Relaxed structures: Cu2CoSnS4

Biaxial strain was applied to Cu2CoSnS4 in the (001) plane. Positive strain is tensile. The atoms and the rest of the lattice relaxed, so that the only stress is the imposed one.

Cu2CoSnS4 (Fmm2), spin-polarized, relaxed in PBEsol (VASP):
{"group": "Fmm2", "cell": {"a": 7.527, "b": 7.559, "c": 10.471}, "sites": [["Co", "4a", 0, 0, 0.0014], ["Cu", "8b", 0.25, 0.25, 0.2498], ["S", "8c", 0, 0.2285, 0.132], ["S", "8d", 0.2266, 0, 0.8678], ["Sn", "4a", 0, 0, 0.4994]]}

Cu2CoSnS4 (Fmm2), -1% biaxial strain in the (001) plane, spin-polarized, relaxed in PBEsol (VASP):
{"group": "Fmm2", "cell": {"a": 7.452, "b": 7.484, "c": 10.611}, "sites": [["Co", "4a", 0, 0, 0.0012], ["Cu", "8b", 0.25, 0.25, 0.2499], ["S", "8c", 0, 0.2283, 0.1318], ["S", "8d", 0.2266, 0, 0.868], ["Sn", "4a", 0, 0, 0.4995]]}

Cu2CoSnS4 (Fmm2), +1% biaxial strain in the (001) plane, spin-polarized, relaxed in PBEsol (VASP):
{"group": "Fmm2", "cell": {"a": 7.603, "b": 7.635, "c": 10.328}, "sites": [["Co", "4a", 0, 0, 0.0016], ["Cu", "8b", 0.25, 0.25, 0.2498], ["S", "8c", 0, 0.2287, 0.1323], ["S", "8d", 0.2266, 0, 0.8674], ["Sn", "4a", 0, 0, 0.4993]]}

Cu2CoSnS4 (Fmm2), +2% biaxial strain in the (001) plane, spin-polarized, relaxed in PBEsol (VASP):
{"group": "Fmm2", "cell": {"a": 7.678, "b": 7.71, "c": 10.186}, "sites": [["Co", "4a", 0, 0, 0.0018], ["Cu", "8b", 0.25, 0.25, 0.2497], ["S", "8c", 0, 0.2286, 0.1326], ["S", "8d", 0.2265, 0, 0.8671], ["Sn", "4a", 0, 0, 0.4992]]}

Cu2CoSnS4 (Fmm2), +2% biaxial strain in the (001) plane, other dimensions held, spin-polarized, relaxed in PBEsol (VASP):
{"group": "Fmm2", "cell": {"a": 7.678, "b": 7.71, "c": 10.471}, "sites": [["Co", "4a", 0, 0, 0.0015], ["Cu", "8b", 0.25, 0.25, 0.2497], ["S", "8c", 0, 0.229, 0.132], ["S", "8d", 0.2272, 0, 0.8678], ["Sn", "4a", 0, 0, 0.4994]]}
